V2Re3CoGa2 (R3m)

V2Re3CoGa2 was derived from V2Mn3CoGa2 (R3m) by replacing Mn by Re.

The geometry is from PBEsol (VASP, 500 eV cutoff) under symmetry constraints. Values from the machine-learned potential MACE-MPA-0 follow a separate relaxation.

Computing times, on virtual CPUs of a shared server
Method | k-points | One run
PBEsol (VASP) | 10×10×10 | 3 min on 4 CPUs
revTPSS (VASP) | 10×10×10 | 4.8 min on 12 CPUs
MACE-MPA-0 | n/a | under 1 s on 1 CPU
One run is the wall time to compute the 8-atom cell from scratch, at fixed geometry with those k-points, plus any analysis of its bands, orbitals and charges, which differs between methods.

The density of states is a broadened average over interpolated bands, and can be 20% or more from the value at the Fermi level itself. The properties listed below are for a state with no moment on Co.

The crystal is trigonal (R3m). Its primitive cell in JSON:
{"lattice_angstrom": [[2.1157, 3.6646, 0.0], [-2.1157, 3.6646, 0.0], [0.0, -2.4431, 6.8747]], "species": ["V", "V", "Re", "Re", "Re", "Co", "Ga", "Ga"], "fractional": [[0.8768, 0.8768, 0.6305], [0.376, 0.376, 0.1279], [0.5015, 0.5015, 0.5044], [0.2489, 0.2489, 0.7468], [0.7496, 0.7496, 0.2488], [0.9987, 0.9987, 0.996], [0.6277, 0.6277, 0.8832], [0.1208, 0.1208, 0.3624]]}

Method | Formation energy (eV/atom) | Volume per atom (Å³) | Bulk modulus (GPa) | Density of states at E_F (states/eV per atom)
PBEsol | −0.107 | 13.33 | n/a | 0.63
MACE-MPA-0 | −0.096 | 13.73 | 263 | n/a

It has no band gap in PBEsol, and the states at the Fermi level are mainly Re d and Co d.

At 0 K, MACE-MPA-0 finds no imaginary vibration in a supercell of 32 atoms.